Relaxed structures: Ta2Nb4C3N3

In Ta2Nb4C3N3, one N atom in 12 (next to 6 Ta) was replaced by O or S. All runs used one cell of 48 atoms, in which the atoms and the lattice relaxed.

Ta2Nb4C3N3 (P-3m1), relaxed in r2SCAN:
{"group": "P-3m1", "cell": {"a": 3.147, "c": 15.463}, "sites": [["C", "1b", 0, 0, 0.5], ["C", "2d", "1/3", "2/3", 0.8354], ["N", "1a", 0, 0, 0], ["N", "2d", "1/3", "2/3", 0.333], ["Nb", "2c", 0, 0, 0.2432], ["Nb", "2d", "1/3", "2/3", 0.5768], ["Ta", "2d", "1/3", "2/3", 0.0905]]}

Ta2Nb4C3N3 (P-3m1), relaxed in PBEsol:
{"group": "P-3m1", "cell": {"a": 3.128, "c": 15.341}, "sites": [["C", "1b", 0, 0, 0.5], ["C", "2d", "1/3", "2/3", 0.1653], ["N", "1a", 0, 0, 0], ["N", "2d", "1/3", "2/3", 0.6668], ["Nb", "2c", 0, 0, 0.2442], ["Nb", "2d", "1/3", "2/3", 0.4225], ["Ta", "2d", "1/3", "2/3", 0.9102]]}

Ta2Nb4C3N3 (P-3m1), relaxed in HSE06:
{"group": "P-3m1", "cell": {"a": 3.128, "c": 15.394}, "sites": [["C", "1b", 0, 0, 0.5], ["C", "2d", "1/3", "2/3", 0.8345], ["N", "1a", 0, 0, 0], ["N", "2d", "1/3", "2/3", 0.3334], ["Nb", "2c", 0, 0, 0.2437], ["Nb", "2d", "1/3", "2/3", 0.5767], ["Ta", "2d", "1/3", "2/3", 0.0907]]}

Ta2Nb4C3N3 (P-3m1), relaxed in HISS:
{"group": "P-3m1", "cell": {"a": 3.118, "c": 15.354}, "sites": [["C", "1b", 0, 0, 0.5], ["C", "2d", "1/3", "2/3", 0.1653], ["N", "1a", 0, 0, 0], ["N", "2d", "1/3", "2/3", 0.6666], ["Nb", "2c", 0, 0, 0.2435], ["Nb", "2d", "1/3", "2/3", 0.4235], ["Ta", "2d", "1/3", "2/3", 0.9092]]}

O substituting for N (next to 6 Ta) in Ta2Nb4C3N3 (P-3m1), 1 in 12, relaxed in r2SCAN:
{"group": "P-3m1", "cell": {"a": 6.3, "c": 15.473}, "sites": [["C", "1b", 0, 0, 0.5], ["C", "2d", "1/3", "2/3", 0.8293], ["C", "3f", 0, 0.5, 0.5], ["C", "6i", 0.165, 0.33, 0.1632], ["N", "2d", "1/3", "2/3", 0.3332], ["N", "3e", 0, 0.5, 0], ["N", "6i", 0.1666, 0.3333, 0.6668], ["Nb", "2c", 0, 0, 0.2425], ["Nb", "2d", "1/3", "2/3", 0.5763], ["Nb", "6i", 0.0041, 0.5021, 0.2444], ["Nb", "6i", 0.1651, 0.3302, 0.4232], ["O", "1a", 0, 0, 0], ["Ta", "2d", "1/3", "2/3", 0.0914], ["Ta", "6i", 0.1746, 0.3493, 0.9076]]}

O substituting for N (next to 6 Ta) in Ta2Nb4C3N3 (P-3m1), 1 in 12, relaxed in PBEsol:
{"group": "P-3m1", "cell": {"a": 6.261, "c": 15.359}, "sites": [["C", "1b", 0, 0, 0.5], ["C", "2d", "1/3", "2/3", 0.8288], ["C", "3f", 0, 0.5, 0.5], ["C", "6i", 0.1653, 0.3307, 0.1639], ["N", "2d", "1/3", "2/3", 0.3339], ["N", "3e", 0, 0.5, 0], ["N", "6i", 0.1669, 0.3337, 0.6666], ["Nb", "2c", 0, 0, 0.2433], ["Nb", "2d", "1/3", "2/3", 0.577], ["Nb", "6i", 0.0045, 0.5023, 0.2456], ["Nb", "6i", 0.1651, 0.3302, 0.4224], ["O", "1a", 0, 0, 0], ["Ta", "2d", "1/3", "2/3", 0.0901], ["Ta", "6i", 0.1747, 0.3494, 0.9083]]}

O substituting for N (next to 6 Ta) in Ta2Nb4C3N3 (P-3m1), 1 in 12, relaxed in HSE06:
{"group": "P-3m1", "cell": {"a": 6.265, "c": 15.398}, "sites": [["C", "1b", 0, 0, 0.5], ["C", "2d", "1/3", "2/3", 0.8288], ["C", "3f", 0, 0.5, 0.5], ["C", "6i", 0.1654, 0.3308, 0.1643], ["N", "2d", "1/3", "2/3", 0.3335], ["N", "3e", 0, 0.5, 0], ["N", "6i", 0.1667, 0.3334, 0.6664], ["Nb", "2c", 0, 0, 0.2429], ["Nb", "2d", "1/3", "2/3", 0.5761], ["Nb", "6i", 0.0027, 0.5014, 0.2449], ["Nb", "6i", 0.165, 0.3301, 0.4233], ["O", "1a", 0, 0, 0], ["Ta", "2d", "1/3", "2/3", 0.0917], ["Ta", "6i", 0.1743, 0.3487, 0.9073]]}

S substituting for N (next to 6 Ta) in Ta2Nb4C3N3 (P-3m1), 1 in 12, relaxed in r2SCAN:
{"group": "P-3m1", "cell": {"a": 6.328, "c": 15.607}, "sites": [["C", "1b", 0, 0, 0.5], ["C", "2d", "1/3", "2/3", 0.8186], ["C", "3f", 0, 0.5, 0.5], ["C", "6i", 0.1649, 0.3299, 0.1654], ["N", "2d", "1/3", "2/3", 0.3359], ["N", "3e", 0, 0.5, 0], ["N", "6i", 0.1663, 0.3326, 0.6649], ["Nb", "2c", 0, 0, 0.2457], ["Nb", "2d", "1/3", "2/3", 0.5755], ["Nb", "6i", 0.0076, 0.5038, 0.2477], ["Nb", "6i", 0.1644, 0.3289, 0.4241], ["S", "1a", 0, 0, 0], ["Ta", "2d", "1/3", "2/3", 0.0929], ["Ta", "6i", 0.1809, 0.3619, 0.9026]]}

S substituting for N (next to 6 Ta) in Ta2Nb4C3N3 (P-3m1), 1 in 12, relaxed in PBEsol:
{"group": "P-3m1", "cell": {"a": 6.288, "c": 15.486}, "sites": [["C", "1b", 0, 0, 0.5], ["C", "2d", "1/3", "2/3", 0.8186], ["C", "3f", 0, 0.5, 0.5], ["C", "6i", 0.1655, 0.331, 0.1662], ["N", "2d", "1/3", "2/3", 0.3366], ["N", "3e", 0, 0.5, 0], ["N", "6i", 0.1667, 0.3333, 0.6647], ["Nb", "2c", 0, 0, 0.2466], ["Nb", "2d", "1/3", "2/3", 0.5762], ["Nb", "6i", 0.0077, 0.5038, 0.2487], ["Nb", "6i", 0.1644, 0.3289, 0.4234], ["S", "1a", 0, 0, 0], ["Ta", "2d", "1/3", "2/3", 0.0915], ["Ta", "6i", 0.1803, 0.3605, 0.9027]]}

S substituting for N (next to 6 Ta) in Ta2Nb4C3N3 (P-3m1), 1 in 12, relaxed in HSE06:
{"group": "P-3m1", "cell": {"a": 6.294, "c": 15.522}, "sites": [["C", "1b", 0, 0, 0.5], ["C", "2d", "1/3", "2/3", 0.8187], ["C", "3f", 0, 0.5, 0.5], ["C", "6i", 0.1652, 0.3304, 0.1665], ["N", "2d", "1/3", "2/3", 0.3359], ["N", "3e", 0, 0.5, 0], ["N", "6i", 0.1666, 0.3331, 0.6645], ["Nb", "2c", 0, 0, 0.2462], ["Nb", "2d", "1/3", "2/3", 0.575], ["Nb", "6i", 0.006, 0.503, 0.2482], ["Nb", "6i", 0.1638, 0.3277, 0.424], ["S", "1a", 0, 0, 0], ["Ta", "2d", "1/3", "2/3", 0.0932], ["Ta", "6i", 0.1805, 0.361, 0.9024]]}

S substituting for N (next to 6 Ta) in Ta2Nb4C3N3 (P-3m1), 1 in 12, relaxed in HISS:
{"group": "P-3m1", "cell": {"a": 6.276, "c": 15.477}, "sites": [["C", "1b", 0, 0, 0.5], ["C", "2d", "1/3", "2/3", 0.8189], ["C", "3f", 0, 0.5, 0.5], ["C", "6i", 0.1649, 0.3299, 0.1663], ["N", "2d", "1/3", "2/3", 0.3356], ["N", "3e", 0, 0.5, 0], ["N", "6i", 0.1665, 0.333, 0.6645], ["Nb", "2c", 0, 0, 0.2461], ["Nb", "2d", "1/3", "2/3", 0.5749], ["Nb", "6i", 0.0055, 0.5028, 0.2479], ["Nb", "6i", 0.1639, 0.3279, 0.4243], ["S", "1a", 0, 0, 0], ["Ta", "2d", "1/3", "2/3", 0.0938], ["Ta", "6i", 0.1807, 0.3613, 0.9025]]}
